Relaxed structures: Mg2GeO4

One point defect at a time was put into Mg2GeO4: O vacancy; Mg vacancy; Ge vacancy. The perfect cell has 28 atoms. Its lattice was held, and the atoms relaxed.

A neutral O vacancy in Mg2GeO4 (Fd-3m), 28-atom cell, relaxed in r2SCAN (VASP):
27
Lattice="2.9139 -4.1208 2.9139 2.9139 4.1208 2.9139 -5.8277 0 5.8277" pbc="T T T"
Mg 0.036 -1.017 1.457
O -0.016 1.05 1.501
Mg 1.484 -3.065 2.905
Ge 0.001 2.083 2.944
O 1.451 3.106 2.942
O 1.454 -1.005 2.953
O -2.932 0.997 4.342
Mg -0.026 -1.033 4.393
O -0.01 1.042 4.412
O 2.935 1.034 4.354
Mg 1.521 1.015 5.742
Mg -4.388 1.031 5.846
Mg -1.537 0.995 5.766
O -1.476 3.058 5.801
O 1.441 3.059 5.833
Ge -0.019 4.092 5.807
O -4.369 -0.989 5.867
O -1.413 -0.969 5.871
O 1.44 -1.008 5.862
O -2.903 -3.062 7.332
Mg -0.034 -1.13 7.268
O 2.881 1.023 7.273
O -2.886 1.059 7.285
Mg -2.885 3.132 7.314
Ge -0.002 1.966 8.61
O -1.423 -1.011 8.749
Ge -2.895 -0.001 8.722

A neutral O vacancy in Mg2GeO4 (Fd-3m), 28-atom cell, relaxed in PBEsol (VASP):
27
Lattice="2.9205 -4.1302 2.9205 2.9205 4.1302 2.9205 -5.841 0 5.841" pbc="T T T"
Mg 0.035 -1.019 1.46
O -0.016 1.053 1.505
Mg 1.487 -3.073 2.912
O 1.454 3.113 2.949
O 1.459 -1.006 2.96
Ge 0.002 2.088 2.95
Mg -0.027 -1.037 4.402
O -2.94 0.999 4.352
O -0.011 1.043 4.419
O 2.942 1.037 4.365
Mg -1.536 0.997 5.78
Mg 1.521 1.014 5.755
O -1.48 3.065 5.814
O 1.442 3.063 5.847
Ge -0.02 4.101 5.82
O -4.379 -0.99 5.88
O -1.415 -0.972 5.882
O 1.443 -1.013 5.873
Mg -4.398 1.035 5.862
Mg -0.033 -1.13 7.283
O 2.884 1.024 7.289
O -2.89 1.063 7.303
Mg -2.891 3.14 7.331
O -2.909 -3.069 7.35
Ge -0.003 1.972 8.632
Ge -2.901 0.001 8.743
O -1.424 -1.01 8.768

A neutral Mg vacancy in Mg2GeO4 (Fd-3m), 28-atom cell, spin-polarized, relaxed in r2SCAN (VASP):
{"group": "P2/m", "cell": {"a": 5.828, "b": 5.828, "c": 8.242, "beta": 90.0}, "sites": [["Ge", "2m", 0.258, 0, 0.6223], ["Ge", "2n", 0.2645, 0.5, 0.8643], ["Mg", "1d", 0.5, 0, 0], ["Mg", "1f", 0, 0.5, 0.5], ["Mg", "1h", 0.5, 0.5, 0.5], ["Mg", "4o", 0.2351, 0.2447, 0.2448], ["O", "2m", 0.0088, 0, 0.7433], ["O", "2m", 0.4922, 0, 0.2513], ["O", "2n", 0.0066, 0.5, 0.7517], ["O", "2n", 0.4858, 0.5, 0.2563], ["O", "4o", 0.2505, 0.2513, 0.4984], ["O", "4o", 0.2753, 0.2605, 0.997]]}

A neutral Mg vacancy in Mg2GeO4 (Fd-3m), 28-atom cell, spin-polarized, relaxed in PBEsol (VASP):
{"group": "P2/m", "cell": {"a": 5.841, "b": 5.841, "c": 8.26, "beta": 90.0}, "sites": [["Ge", "2m", 0.2607, 0, 0.6217], ["Ge", "2n", 0.2624, 0.5, 0.8666], ["Mg", "1d", 0.5, 0, 0], ["Mg", "1f", 0, 0.5, 0.5], ["Mg", "1h", 0.5, 0.5, 0.5], ["Mg", "4o", 0.2339, 0.2461, 0.2424], ["O", "2m", 0.0099, 0, 0.7415], ["O", "2m", 0.4909, 0, 0.2513], ["O", "2n", 0.0071, 0.5, 0.7496], ["O", "2n", 0.4871, 0.5, 0.2552], ["O", "4o", 0.2512, 0.2506, 0.4973], ["O", "4o", 0.269, 0.2588, 0.9963]]}

A neutral Ge vacancy in Mg2GeO4 (Fd-3m), 28-atom cell, spin-polarized, relaxed in r2SCAN (VASP) (doubtful: the cell, or its vacuum, may be too small for this result):
{"group": "P-4m2", "cell": {"a": 5.828, "c": 8.242}, "sites": [["Ge", "1b", 0.5, 0.5, 0], ["Ge", "2g", 0, 0.5, 0.7441], ["Mg", "4j", 0, 0.2537, 0.1207], ["Mg", "4k", 0.265, 0.5, 0.3701], ["O", "4j", 0, 0.2478, 0.8702], ["O", "4j", 0, 0.301, 0.3622], ["O", "4k", 0.2507, 0.5, 0.6233], ["O", "4k", 0.2508, 0.5, 0.1207]]}

A neutral Ge vacancy in Mg2GeO4 (Fd-3m), 28-atom cell, spin-polarized, relaxed in PBEsol (VASP) (doubtful: the cell, or its vacuum, may be too small for this result):
{"group": "P-4m2", "cell": {"a": 5.841, "c": 8.26}, "sites": [["Ge", "1b", 0.5, 0.5, 0], ["Ge", "2g", 0, 0.5, 0.7444], ["Mg", "4j", 0, 0.2536, 0.1213], ["Mg", "4k", 0.2629, 0.5, 0.3704], ["O", "4j", 0, 0.2484, 0.8707], ["O", "4j", 0, 0.2984, 0.361], ["O", "4k", 0.2504, 0.5, 0.6233], ["O", "4k", 0.251, 0.5, 0.1207]]}
